Monoclinic Au2CuAgS8 from first principles

This crystal was derived from AuAgS4 (P2/c) by replacing 50% of the Ag by Cu in an ordered pattern.

How was it computed?
VASP relaxed the cell in HSE06, with PBE PAW potentials (S, Cu, Ag, Au), a 500 eV cutoff, Gaussian smearing of 0.02 eV, 25% exact exchange screened at 0.2 1/Å, and energies, forces and stresses corrected to twice the k-points along each axis by r2SCAN's change. A copy was also relaxed with r2SCAN (VASP).

Computing times, on virtual CPUs of a shared Intel Xeon server
Method | k-points | One run
HSE06 (VASP) | 2×3×2 | not given
r2SCAN (VASP) | 4×6×4 | not given
TPSS (Quantum ESPRESSO) | 4×6×4 | 10 min on 16 CPUs
TASK (GPAW) | 4×6×4 | not given
LC-ωPBE (VASP) | 2×4×2 | not given
One run is the wall time to compute the 12-atom cell from scratch, at fixed geometry with those k-points, plus any analysis of its bands, orbitals and charges, which differs between methods. Semilocal runs correct the energies, forces and stresses of HSE06 (VASP) for a coarse k-mesh, and a single run's time leaves them out.

The formation energy's elemental references include the S8 molecule. Optical values are for the mean permittivity over polarisations, from direct transitions, broadened by 0.1 eV or more, and lack excitons, local fields and phonons. They have a k-mesh of their own (6×10×6), which can leave them a few per cent off. For HSE06 they come from its own bands, often on a coarser mesh. The onset of absorption is not the band gap. In tests on known crystals, it was typically 23% too low in PBEsol and 8% too low in r2SCAN, but 9% too high with the hybrid HSE06. The HSE06 k-mesh is coarse, which can put its gap about 0.1 eV off.

Where are the atoms?
The crystal is monoclinic (P2). Its primitive cell in POSCAR format:
Au2CuAgS8
1.0
7.8177 0 -0.0002
0 4.3562 0
-4.5305 0 7.1487
S Cu Ag Au
8 1 1 2
Direct
0.2044 0.4 0.6976
0.7848 0.5805 0.3032
0.7956 0.4 0.8024
0.2152 0.5805 0.1968
0.2997 0.1608 0.5509
0.7145 0.8417 0.4613
0.7003 0.1608 0.9491
0.2855 0.8417 0.0387
0 0.0514 0.75
0 0.9738 0.25
0.5044 0.5043 0.503
0.4956 0.5043 0.997

What is known of its stability?
At 0 K, the machine-learned potential PET-OMat-S finds no imaginary vibration in a supercell of 24 atoms. Its HSE06 energy of mixing from AuAgS4 and AuCuS4 in the P2/c structure is +13 meV/atom.

What does the calculation predict?
Property | Method and value
Band gap (eV) | HSE06 gives 0.98, r2SCAN gives 0.24
Formation energy (eV/atom) | HSE06 gives −0.020, r2SCAN gives −0.092
Volume per atom (Å³) | HSE06 gives 20.29, r2SCAN gives 19.88
Onset of strong absorption (10 per μm), in eV | HSE06 gives 1.62, r2SCAN gives 0.89

LC-ωPBE typically makes a semiconductor's gap 4.5 eV too wide. The hybrid LC-ωPBE in the program VASP disagrees on the band gap, giving 5.32 eV.